Ir2AgZn5 (I4/mmm)

Ir2AgZn5 was built from Ir2CuZn5 (I4/mmm) by replacing Cu by Ag.

How was it computed?
GPAW relaxed the cell in PBEsol, with GPAW's PBE PAW data sets, plane waves to 550 eV, Gaussian smearing of 0.1 eV.

Computing times, on virtual CPUs of a shared Intel Xeon server
Method | k-points | One run
PBEsol (GPAW) | 9×9×9 | 2.7 min on 8 CPUs
r2SCAN (GPAW) | 9×9×9 | 6.2 min on 8 CPUs
One run is the wall time to compute the 8-atom cell from scratch, at fixed geometry with those k-points, plus any analysis of its bands, orbitals and charges, which differs between methods.

The density of states is a broadened average over interpolated bands, and can be 20% or more from the value at the Fermi level itself.

What does the calculation predict?
Formation energy (eV/atom): PBEsol gives −0.132
Volume per atom (Å³): PBEsol gives 13.79
Density of states at E_F (states/eV per atom): PBEsol gives 0.37

It has no band gap in PBEsol. The machine-learned potential SevenNet-l3i5 has no result, as it relaxes the parent to another structure.

Where are the atoms?
The crystal is tetragonal (I4/mmm). Its primitive cell in JSON:
{"lattice_angstrom": [[-2.7363, 2.7363, 3.6843], [2.7363, -2.7363, 3.6843], [2.7363, 2.7363, -3.6843]], "species": ["Ag", "Zn", "Zn", "Zn", "Zn", "Zn", "Ir", "Ir"], "fractional": [[0.0, 0.0, 0.0], [0.5, 0.5, 0.0], [0.5, 0.5, 0.5], [0.5, 0.0, 0.0], [0.0, 0.0, 0.5], [0.0, 0.5, 0.0], [0.5, 0.0, 0.5], [0.0, 0.5, 0.5]]}